Relaxed structures: V4O3F5

In V4O3F5, one V atom in 12 (next to 3 F and 3 O) was replaced by Ti or Zr. All runs used one cell of 36 atoms, in which the atoms and the lattice relaxed.

V4O3F5 (Imm2), spin-polarized, relaxed in r2SCAN:
{"group": "Imm2", "cell": {"a": 6.066, "b": 6.852, "c": 6.461}, "sites": [["F", "2b", 0, 0.5, 0.7854], ["F", "8e", 0.2464, 0.302, 0.4925], ["O", "2a", 0, 0, 0.2927], ["O", "2a", 0, 0, 0.7078], ["O", "2b", 0, 0.5, 0.1734], ["V", "2a", 0, 0, 0.0007], ["V", "2b", 0, 0.5, 0.4647], ["V", "4c", 0.2317, 0, 0.5032]]}

V4O3F5 (Imm2), spin-polarized, relaxed in PBEsol:
{"group": "Imm2", "cell": {"a": 6.032, "b": 6.82, "c": 6.416}, "sites": [["F", "2b", 0, 0.5, 0.785], ["F", "8e", 0.2462, 0.3007, 0.4922], ["O", "2a", 0, 0, 0.2943], ["O", "2a", 0, 0, 0.706], ["O", "2b", 0, 0.5, 0.1712], ["V", "2a", 0, 0, 0.0015], ["V", "2b", 0, 0.5, 0.464], ["V", "4c", 0.2316, 0, 0.5051]]}

V4O3F5 (Imm2), spin-polarized, relaxed in r2SCAN+D3(BJ):
{"group": "Imm2", "cell": {"a": 6.051, "b": 6.824, "c": 6.445}, "sites": [["F", "2b", 0, 0.5, 0.2148], ["F", "8e", 0.2463, 0.3017, 0.5074], ["O", "2a", 0, 0, 0.2923], ["O", "2a", 0, 0, 0.7074], ["O", "2b", 0, 0.5, 0.8267], ["V", "2a", 0, 0, 0.9994], ["V", "2b", 0, 0.5, 0.5353], ["V", "4c", 0.2317, 0, 0.4969]]}

V4O3F5 (Imm2), spin-polarized, relaxed in HSE06 (doubtful: the cells may be in different spin or electronic states, so their differences needn't come from the stated change):
{"group": "Imm2", "cell": {"a": 6.1, "b": 6.893, "c": 6.459}, "sites": [["F", "2b", 0, 0.5, 0.7848], ["F", "8e", 0.2437, 0.3069, 0.4931], ["O", "2a", 0, 0, 0.2872], ["O", "2a", 0, 0, 0.71], ["O", "2b", 0, 0.5, 0.1827], ["V", "2a", 0, 0, 0.9998], ["V", "2b", 0, 0.5, 0.4623], ["V", "4c", 0.2285, 0, 0.501]]}

V4O3F5 (Imm2), spin-polarized, relaxed in HISS (doubtful: the cells may be in different spin or electronic states, so their differences needn't come from the stated change):
{"group": "Imm2", "cell": {"a": 6.102, "b": 6.873, "c": 6.452}, "sites": [["F", "2b", 0, 0.5, 0.2161], ["F", "8e", 0.2436, 0.3078, 0.5068], ["O", "2a", 0, 0, 0.2892], ["O", "2a", 0, 0, 0.7144], ["O", "2b", 0, 0.5, 0.8155], ["V", "2a", 0, 0, 0.0005], ["V", "2b", 0, 0.5, 0.5373], ["V", "4c", 0.2282, 0, 0.4995]]}

Ti substituting for V (next to 3 F and 3 O) in V4O3F5 (Imm2), 1 in 12, spin-polarized, relaxed in r2SCAN:
36
Lattice="0.0057 0 -6.479 0 6.8459 0 9.1343 3.4229 -3.2476" pbc="T T T"
O 6.096 6.846 -8.374
O 6.112 3.423 -7.61
Ti 1.656 3.423 -6.571
V 4.537 3.423 -6.464
V 7.75 3.423 -6.52
V 6.098 6.846 -6.48
F 1.538 1.367 -6.429
F 1.538 5.479 -6.429
F 4.557 5.493 -6.418
F 7.638 5.488 -6.438
F 4.557 8.198 -6.418
F 7.638 8.203 -6.438
V 9.136 6.846 -6.286
V 3.054 6.846 -6.245
O 2.964 3.423 -5.19
F 0.006 3.423 -5.095
F 6.133 3.423 -5.086
O 9.134 3.423 -5.147
O 0.008 6.846 -4.588
O 6.095 6.846 -4.582
O 3.046 6.846 -4.358
V 3.034 3.423 -3.281
V 9.124 3.423 -3.256
V 1.42 6.846 -3.257
V 4.675 6.846 -3.258
V 7.483 6.846 -3.256
F 1.5 2.061 -3.191
F 4.583 2.071 -3.197
F 1.5 4.785 -3.191
F 4.583 4.775 -3.197
F 7.592 4.779 -3.195
F 7.592 8.913 -3.195
V 6.094 3.423 -3.014
F 3.043 6.846 -1.842
O 2.987 3.423 -1.309
O 0.015 3.423 -1.104

Ti substituting for V (next to 3 F and 3 O) in V4O3F5 (Imm2), 1 in 12, spin-polarized, relaxed in PBEsol:
36
Lattice="0.0086 0 -6.4371 0 6.8198 0 9.073 3.4099 -3.2307" pbc="T T T"
O 6.056 6.82 -8.334
F 9.067 6.82 -8.285
O 6.056 3.41 -7.556
Ti 1.657 3.41 -6.522
V 7.69 3.41 -6.496
F 1.534 1.355 -6.391
V 4.481 3.41 -6.436
F 1.534 5.465 -6.391
F 4.526 5.467 -6.375
F 7.587 5.459 -6.4
V 6.056 6.82 -6.449
F 4.526 8.173 -6.375
F 7.587 8.181 -6.4
V 3.035 6.82 -6.203
V 9.074 6.82 -6.238
O 2.965 3.41 -5.14
F 6.083 3.41 -5.058
O 9.075 3.41 -5.131
O 0.011 6.82 -4.55
O 6.05 6.82 -4.546
O 3.025 6.82 -4.323
O 9.068 6.82 -4.326
V 4.651 6.82 -3.253
F 1.491 2.047 -3.165
F 4.564 2.051 -3.18
V 3.028 3.41 -3.247
V 9.064 3.41 -3.247
F 1.491 4.773 -3.165
F 4.564 4.769 -3.18
F 7.539 4.771 -3.176
V 1.406 6.82 -3.248
V 7.435 6.82 -3.25
F 7.539 8.869 -3.176
V 6.057 3.41 -2.993
F 3.028 6.82 -1.832
O 3.012 3.41 -1.313

Ti substituting for V (next to 3 F and 3 O) in V4O3F5 (Imm2), 1 in 12, spin-polarized, relaxed in r2SCAN+D3(BJ):
36
Lattice="0.0045 0 -6.4632 0 6.8193 0 9.1125 3.4096 -3.2379" pbc="T T T"
O 6.08 6.819 -8.352
O 6.096 3.41 -7.592
Ti 1.651 3.41 -6.554
V 7.73 3.41 -6.504
V 6.082 6.819 -6.463
F 1.533 1.363 -6.413
V 4.525 3.41 -6.447
F 1.533 5.457 -6.413
F 4.545 5.471 -6.402
F 7.617 5.466 -6.422
F 4.545 8.167 -6.402
F 7.617 8.172 -6.422
V 9.113 6.819 -6.27
V 3.045 6.819 -6.231
O 2.956 3.41 -5.175
F 0.006 3.41 -5.083
F 6.119 3.41 -5.073
O 9.112 3.41 -5.131
O 0.006 6.819 -4.576
O 6.08 6.819 -4.57
O 3.038 6.819 -4.346
V 3.027 3.41 -3.271
F 1.496 2.051 -3.182
F 4.571 2.061 -3.189
V 9.102 3.41 -3.247
F 1.496 4.768 -3.182
F 4.571 4.758 -3.189
F 7.575 4.762 -3.186
V 1.417 6.819 -3.247
V 4.662 6.819 -3.248
V 7.466 6.819 -3.247
F 7.575 8.877 -3.186
V 6.079 3.41 -3.008
F 3.036 6.819 -1.836
O 2.984 3.41 -1.306
O 0.014 3.41 -1.103

Ti substituting for V (next to 3 F and 3 O) in V4O3F5 (Imm2), 1 in 12, spin-polarized, relaxed in HSE06 (doubtful: the cells may be in different spin or electronic states, so their differences needn't come from the stated change):
36
Lattice="0.0096 0 -6.4697 0 6.8799 0 9.2075 3.4399 -3.2483" pbc="T T T"
O 6.232 6.88 -8.343
O 9.164 3.44 -7.845
O 6.186 3.44 -7.66
Ti 1.643 3.44 -6.581
V 7.825 3.44 -6.516
V 6.183 6.88 -6.467
F 1.558 1.367 -6.429
V 4.574 3.44 -6.444
F 1.558 5.512 -6.429
F 7.687 5.509 -6.427
F 4.614 5.558 -6.419
F 4.614 8.202 -6.419
F 7.687 8.251 -6.427
V 3.097 6.88 -6.236
O 2.943 3.44 -5.155
F 0.011 3.44 -5.107
F 6.181 3.44 -5.07
O 9.147 3.44 -5.122
O 6.218 6.88 -4.578
O 3.08 6.88 -4.429
V 3.027 3.44 -3.289
V 9.178 3.44 -3.258
F 1.558 2.096 -3.183
F 4.594 2.142 -3.189
F 4.594 4.737 -3.189
F 1.558 4.784 -3.183
F 7.628 4.777 -3.205
V 1.456 6.88 -3.243
V 4.695 6.88 -3.237
V 7.541 6.88 -3.245
F 7.628 8.983 -3.205
V 0.008 3.44 -3.054
V 6.132 3.44 -3.003
F 3.073 6.88 -1.83
O 2.961 3.44 -1.309
O 0.067 3.44 -1.04

Ti substituting for V (next to 3 F and 3 O) in V4O3F5 (Imm2), 1 in 12, spin-polarized, relaxed in HISS (doubtful: the cells may be in different spin or electronic states, so their differences needn't come from the stated change):
36
Lattice="0 0 -6.4607 0 6.843 0 9.2464 3.4215 -3.2303" pbc="T T T"
O 6.298 6.843 -8.317
O 9.206 3.421 -7.795
O 6.243 3.421 -7.679
Ti 1.622 3.421 -6.563
V 7.822 3.421 -6.502
F 1.484 1.389 -6.42
V 4.592 3.421 -6.422
F 1.484 5.454 -6.42
F 4.686 5.516 -6.397
F 7.708 5.464 -6.407
V 6.204 6.843 -6.441
F 4.686 8.17 -6.397
F 7.708 8.222 -6.407
V 3.091 6.843 -6.282
V 9.238 6.843 -6.292
F 0.002 3.421 -5.106
O 2.904 3.421 -5.132
F 6.245 3.421 -5.057
O 9.212 3.421 -5.14
O 6.281 6.843 -4.548
O 2.979 6.843 -4.324
V 3.025 3.421 -3.273
F 1.555 2.057 -3.153
F 4.609 2.162 -3.185
V 9.234 3.421 -3.239
F 4.609 4.681 -3.185
F 7.682 4.734 -3.203
F 1.555 4.786 -3.153
V 1.529 6.843 -3.245
V 4.688 6.843 -3.204
V 7.591 6.843 -3.228
F 7.682 8.952 -3.203
V 6.165 3.421 -3.009
F 3.05 6.843 -1.861
O 2.939 3.421 -1.296
O 0.071 3.421 -1.03

Zr substituting for V (next to 3 F and 3 O) in V4O3F5 (Imm2), 1 in 12, spin-polarized, relaxed in r2SCAN:
36
Lattice="0.0022 0 -6.5204 0 6.8717 0 9.2377 3.4359 -3.2634" pbc="T T T"
O 6.143 6.872 -8.425
F 9.189 6.872 -8.404
O 6.207 3.436 -7.649
Zr 1.635 3.436 -6.623
V 7.853 3.436 -6.564
F 1.545 1.315 -6.466
V 4.661 3.436 -6.489
F 4.625 5.515 -6.452
F 7.709 5.507 -6.492
F 1.545 5.557 -6.466
V 6.165 6.872 -6.523
F 4.625 8.228 -6.452
F 7.709 8.237 -6.492
V 9.217 6.872 -6.359
V 3.118 6.872 -6.275
O 3.072 3.436 -5.19
O 9.226 3.436 -5.177
F 6.233 3.436 -5.106
O 0.002 0 -4.617
O 6.131 6.872 -4.612
O 3.077 6.872 -4.379
O 9.142 6.872 -4.392
V 3.106 3.436 -3.284
V 9.19 3.436 -3.274
V 1.437 6.872 -3.274
V 4.697 6.872 -3.267
V 7.485 6.872 -3.29
F 1.534 2.085 -3.201
F 4.644 2.079 -3.213
F 1.534 4.787 -3.201
F 4.644 4.793 -3.213
F 7.659 4.798 -3.206
F 7.659 8.946 -3.206
V 6.165 3.436 -3.024
F 3.07 6.872 -1.845
O 3.136 3.436 -1.333

Zr substituting for V (next to 3 F and 3 O) in V4O3F5 (Imm2), 1 in 12, spin-polarized, relaxed in PBEsol:
36
Lattice="0.0071 0 -6.4775 0 6.8448 0 9.1753 3.4224 -3.2489" pbc="T T T"
O 6.092 6.845 -8.378
F 9.142 6.845 -8.347
O 6.162 3.422 -7.596
Zr 1.646 3.422 -6.591
V 4.618 3.422 -6.457
V 7.799 3.422 -6.536
F 7.666 5.48 -6.452
V 6.124 6.845 -6.487
F 7.666 8.209 -6.452
F 1.54 1.308 -6.428
F 1.54 5.537 -6.428
F 4.598 5.489 -6.409
F 4.598 8.201 -6.409
V 9.157 6.845 -6.308
V 3.101 6.845 -6.233
O 3.082 3.422 -5.164
O 9.173 3.422 -5.159
F 6.183 3.422 -5.077
O 0.014 6.845 -4.579
O 6.081 6.845 -4.578
O 9.062 6.845 -4.374
O 3.053 6.845 -4.342
V 3.081 3.422 -3.264
V 9.127 3.422 -3.263
V 1.421 6.845 -3.265
V 4.676 6.845 -3.264
V 7.438 6.845 -3.275
F 1.512 2.066 -3.179
F 4.618 2.058 -3.202
F 1.512 4.778 -3.179
F 4.618 4.786 -3.202
F 7.597 4.787 -3.184
F 7.597 8.903 -3.184
V 6.115 3.422 -3.001
F 3.054 6.845 -1.835
O 3.165 3.422 -1.326

Zr substituting for V (next to 3 F and 3 O) in V4O3F5 (Imm2), 1 in 12, spin-polarized, relaxed in r2SCAN+D3(BJ):
36
Lattice="0.0008 0 -6.5057 0 6.8444 0 9.2161 3.4222 -3.2541" pbc="T T T"
O 6.127 6.844 -8.402
F 9.166 6.844 -8.384
O 6.193 3.422 -7.631
Zr 1.629 3.422 -6.611
F 1.539 1.309 -6.452
V 4.65 3.422 -6.474
V 7.833 3.422 -6.547
F 1.539 5.535 -6.452
F 7.689 5.484 -6.475
V 6.15 6.844 -6.505
F 7.689 8.205 -6.475
F 4.615 5.493 -6.437
F 4.615 8.196 -6.437
V 3.11 6.844 -6.263
V 9.196 6.844 -6.344
O 3.063 3.422 -5.18
O 9.203 3.422 -5.161
F 6.218 3.422 -5.094
O 0.001 0 -4.606
O 6.115 6.844 -4.599
O 3.068 6.844 -4.369
O 9.117 6.844 -4.381
V 3.099 3.422 -3.277
V 9.168 3.422 -3.264
V 1.434 6.844 -3.264
V 4.685 6.844 -3.26
V 7.468 6.844 -3.277
F 1.53 2.074 -3.191
F 4.633 2.07 -3.208
F 1.53 4.77 -3.191
F 4.633 4.775 -3.208
F 7.642 4.781 -3.196
F 7.642 8.908 -3.196
V 6.149 3.422 -3.017
F 3.064 6.844 -1.84
O 3.133 3.422 -1.331

Zr substituting for V (next to 3 F and 3 O) in V4O3F5 (Imm2), 1 in 12, spin-polarized, relaxed in HSE06 (doubtful: the cells may be in different spin or electronic states, so their differences needn't come from the stated change):
36
Lattice="0.0023 0 -6.4973 0 6.904 0 9.3251 3.452 -3.2519" pbc="T T T"
O 6.278 6.904 -8.389
F 9.287 6.904 -8.381
O 9.26 3.452 -7.863
O 6.289 3.452 -7.686
Zr 1.632 3.452 -6.583
V 4.695 3.452 -6.462
V 7.921 3.452 -6.547
F 7.761 5.528 -6.466
V 6.247 6.904 -6.506
F 7.761 8.28 -6.466
F 1.541 1.317 -6.446
F 1.541 5.587 -6.446
F 4.696 5.578 -6.443
F 4.696 8.23 -6.443
V 3.156 6.904 -6.26
V 9.311 6.904 -6.339
O 3.069 3.452 -5.13
F 6.29 3.452 -5.08
O 9.243 3.452 -5.143
O 6.247 6.904 -4.601
O 3.121 6.904 -4.41
O 9.248 6.904 -4.321
V 3.118 3.452 -3.263
V 9.259 3.452 -3.267
V 1.497 6.904 -3.252
V 7.572 6.904 -3.293
F 1.594 2.119 -3.174
F 4.681 2.144 -3.194
F 1.594 4.786 -3.174
F 4.681 4.76 -3.194
F 7.711 4.79 -3.212
V 4.71 6.904 -3.247
F 7.711 9.018 -3.212
V 6.216 3.452 -3.007
F 3.109 6.904 -1.833
O 3.123 3.452 -1.333

Zr substituting for V (next to 3 F and 3 O) in V4O3F5 (Imm2), 1 in 12, spin-polarized, relaxed in HISS (doubtful: the cells may be in different spin or electronic states, so their differences needn't come from the stated change):
36
Lattice="0.0072 0 -6.5076 0 6.8583 0 9.3298 3.4292 -3.264" pbc="T T T"
O 6.243 6.858 -8.44
F 9.302 6.858 -8.422
O 9.238 3.429 -7.87
O 6.214 3.429 -7.572
Zr 1.635 3.429 -6.602
V 4.749 3.429 -6.493
V 7.902 3.429 -6.546
F 7.741 5.514 -6.492
V 6.246 6.858 -6.517
F 7.741 8.203 -6.492
F 1.511 1.329 -6.447
F 1.511 5.529 -6.447
F 4.742 5.477 -6.45
V 9.323 6.858 -6.377
F 4.742 8.24 -6.45
V 3.163 6.858 -6.324
O 3.145 3.429 -5.183
F 6.265 3.429 -5.135
O 9.206 3.429 -5.132
O 6.24 6.858 -4.597
O 3.223 6.858 -4.359
O 9.268 6.858 -4.354
V 3.143 3.429 -3.276
V 9.24 3.429 -3.261
V 4.67 6.858 -3.267
V 7.609 6.858 -3.305
F 1.629 2.136 -3.197
F 4.626 2.07 -3.191
F 1.629 4.722 -3.197
F 4.626 4.789 -3.191
F 7.757 4.804 -3.208
V 1.502 6.858 -3.233
F 7.757 8.913 -3.208
V 6.212 3.429 -3.071
F 3.145 6.858 -1.866
O 3.157 3.429 -1.323
